Relaxed structures: CuInS2

Films of CuInS2 with (110) faces were cut to different thicknesses. Each has the bulk's composition, and bare surfaces. The in-plane lattice was held at the bulk's, and all atoms relaxed.

The (110) surface of CuInS2 (I-42d), 9.7 Å film, relaxed in r2SCAN (VASP):
20
Lattice="6.7977 -0.0079 0 -2.3068 6.3943 0 0 0 21.0111" pbc="T T F"
S 0.102 2.594 6.38
S 2.231 5.511 6.535
In 6.583 0.346 7.079
Cu 2.012 3.359 7.161
Cu -0.962 3.058 8.337
S 3.565 2.422 8.467
In 1.1 6.325 8.578
S -1.194 5.407 8.664
S -0.019 2.288 10.354
In 2.32 3.141 10.506
Cu -2.256 6.359 10.506
S 2.331 5.63 10.657
S -1.001 5.681 12.347
In -1.089 3.211 12.433
S 3.418 2.212 12.545
Cu 1.288 6.257 12.675
Cu 2.011 3.356 13.85
In 6.392 0.075 13.932
S 0.06 2.423 14.477
S 2.085 5.413 14.631

The (110) surface of CuInS2 (I-42d), 9.7 Å film, relaxed in PBEsol (VASP):
20
Lattice="6.7512 -0.0071 0 -2.2902 6.3509 0 0 0 21.0111" pbc="T T F"
S 0.104 2.594 6.409
S 2.213 5.47 6.55
In 6.532 0.356 7.137
Cu 1.996 3.349 7.201
Cu -0.958 3.032 8.357
S 3.555 2.413 8.467
In 1.093 6.277 8.596
S -1.191 5.342 8.696
S -0.025 2.256 10.338
In 2.306 3.119 10.506
Cu -2.235 6.312 10.506
S 2.329 5.604 10.674
S -0.969 5.658 12.315
In -1.077 3.192 12.415
S 3.393 2.183 12.544
Cu 1.284 6.22 12.654
Cu 1.984 3.332 13.81
In 6.335 0.076 13.874
S 0.062 2.411 14.461
S 2.055 5.368 14.602
